Relaxed structures: HfZrO4

The crystal structure of HfZrO4 was changed from R-3m to P21/c, Cmmm or I41/a. The composition was held, and the atoms and the lattice relaxed within each structure's symmetry.

HfZrO4 (P21/c), relaxed in PBE (Quantum ESPRESSO):
{"group": "P2_1/c", "cell": {"a": 5.859, "b": 4.88, "c": 5.858, "beta": 112.7}, "sites": [["Hf", "2a", 0, 0, 0], ["O", "4e", 0.1509, 0.6957, 0.8454], ["O", "4e", 0.3457, 0.1923, 0.1506], ["Zr", "2d", 0.5, 0, 0.5]]}

HfZrO4 (Cmmm), relaxed in PBE (Quantum ESPRESSO):
{"group": "Cmmm", "cell": {"a": 6.894, "b": 6.908, "c": 3.246}, "sites": [["Hf", "2b", 0, 0.5, 0], ["O", "4g", 0.1956, 0, 0], ["O", "4j", 0, 0.3068, 0.5], ["Zr", "2d", 0, 0, 0.5]]}
